Relaxed structures: Co3Ni4Sn4

In Co3Ni4Sn4, every Ni atom was replaced by V, Pd or Pt. Each began in the structure of Co3Ni4Sn4, and the atoms and the lattice relaxed within its symmetry.

Co3V4Sn4 (P3m1), held on the lattice of Co3Ni4Sn4, spin-polarized, relaxed in PBEsol:
{"group": "P3m1", "cell": {"a": 4.184, "c": 10.201}, "sites": [["Co", "1a", 0, 0, 0.8804], ["Co", "1b", "1/3", "2/3", 0.2217], ["Co", "1c", "2/3", "1/3", 0.5468], ["Sn", "1b", "1/3", "2/3", 0.473], ["Sn", "1b", "1/3", "2/3", 0.9859], ["Sn", "1c", "2/3", "1/3", 0.25], ["Sn", "1c", "2/3", "1/3", 0.7995], ["V", "1a", 0, 0, 0.1272], ["V", "1a", 0, 0, 0.3659], ["V", "1a", 0, 0, 0.6273], ["V", "1b", "1/3", "2/3", 0.7224]]}
